Relaxed structures: TiRh2Ni

One point defect at a time was put into TiRh2Ni: Ni-on-Ti antisite; Ni vacancy; Ni-on-Rh antisite. The perfect cell has 32 atoms. Its lattice was held, and the atoms relaxed.

A neutral Ni-on-Ti antisite in TiRh2Ni (P4/mmm), 32-atom cell, spin-polarized, relaxed in r2SCAN:
{"group": "I4/mmm", "cell": {"a": 7.657, "c": 14.338}, "sites": [["Ni", "2a", 0, 0, 0], ["Ni", "8f", 0.25, 0.25, 0.25], ["Ni", "8h", 0.2469, 0.2469, 0], ["Rh", "16n", 0, 0.2471, 0.1236], ["Rh", "16n", 0, 0.2504, 0.3753], ["Ti", "2b", 0, 0, 0.5], ["Ti", "4c", 0, 0.5, 0], ["Ti", "4d", 0, 0.5, 0.25], ["Ti", "4e", 0, 0, 0.2514]]}

A neutral Ni-on-Ti antisite in TiRh2Ni (P4/mmm), 32-atom cell, spin-polarized, relaxed in PBEsol:
{"group": "I4/mmm", "cell": {"a": 7.598, "c": 14.343}, "sites": [["Ni", "2a", 0, 0, 0], ["Ni", "8f", 0.25, 0.25, 0.25], ["Ni", "8h", 0.2466, 0.2466, 0], ["Rh", "16n", 0, 0.2472, 0.1241], ["Rh", "16n", 0, 0.2506, 0.3754], ["Ti", "2b", 0, 0, 0.5], ["Ti", "4c", 0, 0.5, 0], ["Ti", "4d", 0, 0.5, 0.25], ["Ti", "4e", 0, 0, 0.2515]]}

A neutral Ni-on-Ti antisite in TiRh2Ni (P4/mmm), 32-atom cell, spin-polarized, relaxed in r2SCAN+rVV10:
{"group": "I4/mmm", "cell": {"a": 7.633, "c": 14.296}, "sites": [["Ni", "2a", 0, 0, 0], ["Ni", "8f", 0.25, 0.25, 0.25], ["Ni", "8h", 0.2475, 0.2475, 0], ["Rh", "16n", 0, 0.247, 0.1236], ["Rh", "16n", 0, 0.2504, 0.3753], ["Ti", "2b", 0, 0, 0.5], ["Ti", "4c", 0, 0.5, 0], ["Ti", "4d", 0, 0.5, 0.25], ["Ti", "4e", 0, 0, 0.2513]]}

A neutral Ni vacancy in TiRh2Ni (P4/mmm), 32-atom cell, relaxed in r2SCAN:
{"group": "I4/mmm", "cell": {"a": 7.657, "c": 14.338}, "sites": [["Ni", "2b", 0, 0, 0.5], ["Ni", "4c", 0, 0.5, 0], ["Ni", "4d", 0, 0.5, 0.25], ["Ni", "4e", 0, 0, 0.2498], ["Rh", "16n", 0, 0.2485, 0.1252], ["Rh", "16n", 0, 0.25, 0.3755], ["Ti", "8f", 0.25, 0.25, 0.25], ["Ti", "8h", 0.2465, 0.2465, 0]]}

A neutral Ni vacancy in TiRh2Ni (P4/mmm), 32-atom cell, relaxed in PBEsol:
{"group": "I4/mmm", "cell": {"a": 7.598, "c": 14.343}, "sites": [["Ni", "2a", 0, 0, 0], ["Ni", "4c", 0, 0.5, 0], ["Ni", "4d", 0, 0.5, 0.25], ["Ni", "4e", 0, 0, 0.2502], ["Rh", "16n", 0, 0.2485, 0.3748], ["Rh", "16n", 0, 0.25, 0.1245], ["Ti", "8f", 0.25, 0.25, 0.25], ["Ti", "8h", 0.2465, 0.2465, 0.5]]}

A neutral Ni vacancy in TiRh2Ni (P4/mmm), 32-atom cell, relaxed in r2SCAN+rVV10:
{"group": "I4/mmm", "cell": {"a": 7.633, "c": 14.296}, "sites": [["Ni", "2b", 0, 0, 0.5], ["Ni", "4c", 0, 0.5, 0], ["Ni", "4d", 0, 0.5, 0.25], ["Ni", "4e", 0, 0, 0.2498], ["Rh", "16n", 0, 0.2484, 0.1251], ["Rh", "16n", 0, 0.25, 0.3755], ["Ti", "8f", 0.25, 0.25, 0.25], ["Ti", "8h", 0.2464, 0.2464, 0]]}

A neutral Ni-on-Rh antisite in TiRh2Ni (P4/mmm), 32-atom cell, relaxed in r2SCAN:
{"group": "Immm", "cell": {"a": 7.657, "b": 7.657, "c": 14.338}, "sites": [["Ni", "2a", 0, 0, 0], ["Ni", "8l", 0, 0.2481, 0.1244], ["Ni", "8l", 0, 0.2503, 0.3751], ["Rh", "2b", 0, 0.5, 0.5], ["Rh", "2c", 0, 0, 0.5], ["Rh", "2d", 0, 0.5, 0], ["Rh", "4i", 0, 0, 0.2502], ["Rh", "4j", 0, 0.5, 0.2501], ["Rh", "8k", 0.25, 0.25, 0.25], ["Rh", "8n", 0.2462, 0.2458, 0], ["Ti", "8m", 0.2485, 0, 0.1246], ["Ti", "8m", 0.2499, 0, 0.3751]]}

A neutral Ni-on-Rh antisite in TiRh2Ni (P4/mmm), 32-atom cell, relaxed in PBEsol:
{"group": "Immm", "cell": {"a": 7.598, "b": 7.598, "c": 14.343}, "sites": [["Ni", "2a", 0, 0, 0], ["Ni", "8l", 0, 0.2483, 0.1244], ["Ni", "8l", 0, 0.2503, 0.3751], ["Rh", "2b", 0, 0.5, 0.5], ["Rh", "2c", 0, 0, 0.5], ["Rh", "2d", 0, 0.5, 0], ["Rh", "4i", 0, 0, 0.2502], ["Rh", "4j", 0, 0.5, 0.2502], ["Rh", "8k", 0.25, 0.25, 0.25], ["Rh", "8n", 0.2464, 0.2462, 0], ["Ti", "8m", 0.2485, 0, 0.1245], ["Ti", "8m", 0.2499, 0, 0.3752]]}

A neutral Ni-on-Rh antisite in TiRh2Ni (P4/mmm), 32-atom cell, relaxed in r2SCAN+rVV10:
{"group": "Immm", "cell": {"a": 7.633, "b": 7.633, "c": 14.296}, "sites": [["Ni", "2b", 0, 0.5, 0.5], ["Ni", "8l", 0, 0.2497, 0.1249], ["Ni", "8l", 0, 0.2521, 0.3757], ["Rh", "2a", 0, 0, 0], ["Rh", "2c", 0, 0, 0.5], ["Rh", "2d", 0, 0.5, 0], ["Rh", "4i", 0, 0, 0.2499], ["Rh", "4j", 0, 0.5, 0.2497], ["Rh", "8k", 0.25, 0.25, 0.25], ["Rh", "8n", 0.2462, 0.2541, 0.5], ["Ti", "8m", 0.2485, 0.5, 0.3754], ["Ti", "8m", 0.2499, 0.5, 0.1248]]}
